Relaxed structures: CdZnO2

Biaxial strain was applied to CdZnO2 in the (001) plane. Positive strain is tensile. Indices refer to the conventional cell of the ordered crystal (Cm). The atoms and the rest of the lattice relaxed, so that the only stress is the imposed one.

CdZnO2 (Cm), -1% biaxial strain in the (001) plane, relaxed in PBE (VASP):
{"group": "Cm", "cell": {"a": 12.516, "b": 3.41, "c": 8.376, "beta": 103.9}, "sites": [["Cd", "2a", 0.0565, 0.5, 0.1183], ["Cd", "2a", 0.2756, 0, 0.0683], ["Cd", "2a", 0.3891, 0.5, 0.7641], ["O", "2a", 0.0266, 0, 0.6382], ["O", "2a", 0.0738, 0, 0.2897], ["O", "2a", 0.172, 0.5, 0.9531], ["O", "2a", 0.2297, 0.5, 0.5786], ["O", "2a", 0.3532, 0, 0.3408], ["O", "2a", 0.4033, 0, 0.9305], ["Zn", "2a", 0.1126, 0.5, 0.7087], ["Zn", "2a", 0.2212, 0, 0.4493], ["Zn", "2a", 0.4469, 0.5, 0.3998]]}

CdZnO2 (Cm), -2% biaxial strain in the (001) plane, relaxed in PBE (VASP):
{"group": "Cm", "cell": {"a": 12.389, "b": 3.375, "c": 8.462, "beta": 103.67}, "sites": [["Cd", "2a", 0.0567, 0.5, 0.1185], ["Cd", "2a", 0.2756, 0, 0.0695], ["Cd", "2a", 0.3892, 0.5, 0.7654], ["O", "2a", 0.0256, 0, 0.6362], ["O", "2a", 0.0745, 0, 0.2901], ["O", "2a", 0.171, 0.5, 0.9508], ["O", "2a", 0.2305, 0.5, 0.5794], ["O", "2a", 0.3524, 0, 0.3385], ["O", "2a", 0.4037, 0, 0.9318], ["Zn", "2a", 0.1129, 0.5, 0.7092], ["Zn", "2a", 0.2215, 0, 0.4496], ["Zn", "2a", 0.4471, 0.5, 0.4003]]}

CdZnO2 (Cm), -3% biaxial strain in the (001) plane, relaxed in PBE (VASP):
{"group": "Cm", "cell": {"a": 12.263, "b": 3.341, "c": 8.547, "beta": 103.45}, "sites": [["Cd", "2a", 0.0568, 0.5, 0.1185], ["Cd", "2a", 0.2754, 0, 0.0708], ["Cd", "2a", 0.3893, 0.5, 0.7665], ["O", "2a", 0.0247, 0, 0.6343], ["O", "2a", 0.0751, 0, 0.2903], ["O", "2a", 0.1701, 0.5, 0.9487], ["O", "2a", 0.2313, 0.5, 0.5802], ["O", "2a", 0.3517, 0, 0.3363], ["O", "2a", 0.4039, 0, 0.933], ["Zn", "2a", 0.1133, 0.5, 0.71], ["Zn", "2a", 0.2217, 0, 0.4497], ["Zn", "2a", 0.4474, 0.5, 0.4009]]}

CdZnO2 (Cm), -3% biaxial strain in the (001) plane, other dimensions held, relaxed in PBE (VASP):
{"group": "Cm", "cell": {"a": 12.263, "b": 3.341, "c": 8.275, "beta": 103.75}, "sites": [["Cd", "2a", 0.0566, 0.5, 0.1178], ["Cd", "2a", 0.2749, 0, 0.0717], ["Cd", "2a", 0.3893, 0.5, 0.7642], ["O", "2a", 0.0267, 0, 0.6369], ["O", "2a", 0.0743, 0, 0.2902], ["O", "2a", 0.1715, 0.5, 0.9506], ["O", "2a", 0.2302, 0.5, 0.5781], ["O", "2a", 0.3534, 0, 0.3409], ["O", "2a", 0.4024, 0, 0.9317], ["Zn", "2a", 0.1129, 0.5, 0.7084], ["Zn", "2a", 0.2217, 0, 0.4494], ["Zn", "2a", 0.4468, 0.5, 0.3996]]}
